Crystal record: NiPt3Si8 (Pm-3m)

This crystal was derived from NiSi2 (Fm-3m) by replacing 75% of the Ni by Pt in an ordered pattern.

How was it computed?
Structure relaxed by r2SCAN in the program VASP. Relaxed separately: PBEsol (VASP).

Computing times, on virtual CPUs of a shared Intel Xeon server
Method | k-points | One run
r2SCAN (VASP) | 6×6×6 | 3 min on 2 CPUs
PBEsol (VASP) | 6×6×6 | 84 s on 1 CPU
One run is the wall time to compute the 12-atom cell from scratch, at fixed geometry with those k-points, plus any analysis of its bands, orbitals and charges, which differs between methods.

r2SCAN: This metal's shear constants change too much with the k-mesh or smearing to give. The properties listed below are for a state with no moment on Ni. The thermal expansion is from quasi-harmonic theory to first order, for the perfect crystal. Against 74 measured crystals, r2SCAN's mean coefficient was typically 10% off, and one time in ten 30% or more. PBEsol's was no worse, at 9% and 21%. The phonons were computed in supercells, with k-meshes of their own and a smearing of 0.3 eV. The learned potential's expansion is only a rough guide: typically 10% off PBEsol's, and at times a third or more. A metal's electrons add a small part, which the learned potential leaves out. The heat capacity is that of harmonic phonons and any free electrons at the static lattice, with the work of expansion. Against 65 measured crystals, the heat capacity in r2SCAN or PBEsol was typically 1.5% off, and one time in ten 5% or more.

Where are the atoms?
data_NiPt3Si8
_symmetry_space_group_name_H-M 'Pm-3m'
_symmetry_Int_Tables_number 221
_cell_length_a 5.679
_cell_length_b 5.679
_cell_length_c 5.679
_cell_angle_alpha 90
_cell_angle_beta 90
_cell_angle_gamma 90
loop_
_atom_site_label
_atom_site_fract_x
_atom_site_fract_y
_atom_site_fract_z
Si1 0.2588 0.2588 0.2588
Pt1 0 0 0.5
Ni1 0.5 0.5 0.5

What is known of its stability?
At 0 K, r2SCAN finds no imaginary vibration at the zone centre.

What does the calculation predict?
Method | Formation energy (eV/atom) | Volume per atom (Å³) | Mean linear thermal expansion coefficient at 300 K (10⁻⁶/K) | Heat capacity at constant pressure at 300 K (J/(K·mol of atoms))
r2SCAN | −0.387 | 15.26 | 9.36 | 22.5
PBEsol | −0.475 | 15.22 | 9.25 | 22.6

It has no band gap in r2SCAN.